Computed properties of ZnCdAs4 (P2221)

ZnCdAs4 was built from CdAs2 (I4122) by making a 2 + 2 superlattice of Cd and Zn (001) planes.

The geometry is from PBEsol (VASP, 450 eV cutoff) under symmetry constraints. Single-point runs followed with the hybrid HSE06 (VASP). Values from the machine-learned potential PET-MAD-S 1.6+D3(BJ) follow a separate relaxation.

Computing times, on virtual CPUs of a shared AMD EPYC server
Method | k-points | One run
PBEsol (VASP) | 6×4×4 | 5 min on 1 CPU
OFR2 (VASP) | 6×4×4 | 3 min on 4 CPUs
HSE06 (VASP) | 3×2×2 | 3.8 min on 8 CPUs
PET-MAD-S 1.6+D3(BJ) | n/a | under 1 s on 1 CPU
One run is the wall time to compute the 12-atom cell from scratch, at fixed geometry with those k-points, plus any analysis of its bands, orbitals and charges, which differs between methods.

Property | PBEsol | HSE06 | PET-MAD-S 1.6+D3(BJ)
Band gap (eV) | 0.19 | 0.98 | n/a
Formation energy (eV/atom) | −0.042 | n/a | −0.117
Volume per atom (Å³) | 22.72 | n/a | 22.84
Bulk modulus (GPa) | 50 | n/a | 48

The PBEsol gap is so narrow that the bands may be crossed or inverted. Local-orbital optB88-vdW in the program SIESTA disagrees on the volume per atom, giving 24.59 Å³.

At 0 K, PBEsol finds no imaginary vibration at the zone centre.

{"space_group": "P2221 (No. 17)", "abc_angstrom": [4.512, 7.845, 7.702], "angles": [90, 90, 90], "sites": [["As", "2c", 0, 0.4332, 0.25], ["As", "2d", 0.5, 0.0432, 0.25], ["As", "4e", 0.237, 0.2342, 0.0488], ["Zn", "2a", 0.8602, 0, 0], ["Cd", "2b", 0.6056, 0.5, 0]]}

Zn has 4 As at 2.53 to 2.54 Å; Cd has 4 As at 2.67 to 2.69 Å.